Relaxed structures: InGaTe2

In InGaTe2, one Ga atom in 8 was replaced by Sb or Pt. All runs used one cell of 32 atoms, in which the atoms and the lattice relaxed.

Sb substituting for Ga in InGaTe2 (I4/mcm), 1 in 8, relaxed in r2SCAN (VASP):
{"group": "I-4m2", "cell": {"a": 12.074, "c": 13.824}, "sites": [["Ga", "2a", 0, 0, 0], ["Ga", "2b", 0, 0, 0.5], ["Ga", "2c", 0, 0.5, 0.25], ["Ga", "4e", 0, 0, 0.2516], ["Ga", "4f", 0, 0.5, 0.0054], ["In", "8g", 0.2487, 0.2487, 0.5], ["In", "8h", 0.2433, 0.2567, 0.25], ["Sb", "2d", 0, 0.5, 0.75], ["Te", "8i", 0, 0.167, 0.1259], ["Te", "8i", 0, 0.1684, 0.6243], ["Te", "8i", 0, 0.3212, 0.8946], ["Te", "8i", 0, 0.3299, 0.3716]]}

Sb substituting for Ga in InGaTe2 (I4/mcm), 1 in 8, relaxed in PBEsol (GPAW):
{"group": "I-4m2", "cell": {"a": 11.617, "c": 13.595}, "sites": [["Ga", "2a", 0, 0, 0], ["Ga", "2b", 0, 0, 0.5], ["Ga", "2c", 0, 0.5, 0.25], ["Ga", "4e", 0, 0, 0.2512], ["Ga", "4f", 0, 0.5, 0.0048], ["In", "8g", 0.2478, 0.2478, 0.5], ["In", "8h", 0.2483, 0.2517, 0.25], ["Sb", "2d", 0, 0.5, 0.75], ["Te", "8i", 0, 0.1763, 0.1254], ["Te", "8i", 0, 0.1779, 0.6245], ["Te", "8i", 0, 0.3122, 0.8924], ["Te", "8i", 0, 0.3211, 0.3724]]}

Sb substituting for Ga in InGaTe2 (I4/mcm), 1 in 8, relaxed in SOGGA11 (VASP) (doubtful: it relaxed to a cell whose proportions differ from the given one's by over 8%):
{"group": "I-4m2", "cell": {"a": 11.166, "c": 13.92}, "sites": [["Ga", "2a", 0, 0, 0], ["Ga", "2b", 0, 0, 0.5], ["Ga", "2c", 0, 0.5, 0.25], ["Ga", "4e", 0, 0, 0.2516], ["Ga", "4f", 0, 0.5, 0.0048], ["In", "8g", 0.2464, 0.2464, 0.5], ["In", "8h", 0.2491, 0.2509, 0.75], ["Sb", "2d", 0, 0.5, 0.75], ["Te", "8i", 0, 0.1858, 0.1264], ["Te", "8i", 0, 0.1898, 0.6256], ["Te", "8i", 0, 0.3024, 0.8916], ["Te", "8i", 0, 0.3106, 0.3719]]}

Pt substituting for Ga in InGaTe2 (I4/mcm), 1 in 8, relaxed in r2SCAN (VASP):
{"group": "I-4m2", "cell": {"a": 11.863, "c": 13.849}, "sites": [["Ga", "2a", 0, 0, 0], ["Ga", "2b", 0, 0, 0.5], ["Ga", "2c", 0, 0.5, 0.25], ["Ga", "4e", 0, 0, 0.2514], ["Ga", "4f", 0, 0.5, 0.0136], ["In", "8g", 0.2428, 0.2428, 0], ["In", "8h", 0.2423, 0.2577, 0.75], ["Pt", "2d", 0, 0.5, 0.75], ["Te", "8i", 0, 0.1704, 0.1245], ["Te", "8i", 0, 0.1711, 0.6246], ["Te", "8i", 0, 0.3251, 0.3694], ["Te", "8i", 0, 0.3408, 0.8812]]}

Pt substituting for Ga in InGaTe2 (I4/mcm), 1 in 8, relaxed in PBEsol (GPAW):
{"group": "I-4m2", "cell": {"a": 11.433, "c": 13.595}, "sites": [["Ga", "2a", 0, 0, 0], ["Ga", "2b", 0, 0, 0.5], ["Ga", "2c", 0, 0.5, 0.25], ["Ga", "4e", 0, 0, 0.2509], ["Ga", "4f", 0, 0.5, 0.0114], ["In", "8g", 0.2456, 0.2456, 0], ["In", "8h", 0.2431, 0.2569, 0.75], ["Pt", "2d", 0, 0.5, 0.75], ["Te", "8i", 0, 0.1799, 0.124], ["Te", "8i", 0, 0.1804, 0.6241], ["Te", "8i", 0, 0.3162, 0.3696], ["Te", "8i", 0, 0.331, 0.8804]]}

Pt substituting for Ga in InGaTe2 (I4/mcm), 1 in 8, relaxed in SOGGA11 (VASP):
{"group": "I-4m2", "cell": {"a": 11.173, "c": 13.598}, "sites": [["Ga", "2a", 0, 0, 0], ["Ga", "2b", 0, 0, 0.5], ["Ga", "2c", 0, 0.5, 0.25], ["Ga", "4e", 0, 0, 0.2512], ["Ga", "4f", 0, 0.5, 0.0035], ["In", "8g", 0.2459, 0.2459, 0], ["In", "8h", 0.2423, 0.2577, 0.75], ["Pt", "2d", 0, 0.5, 0.75], ["Te", "8i", 0, 0.1876, 0.1246], ["Te", "8i", 0, 0.1884, 0.6235], ["Te", "8i", 0, 0.3099, 0.3721], ["Te", "8i", 0, 0.3176, 0.8781]]}
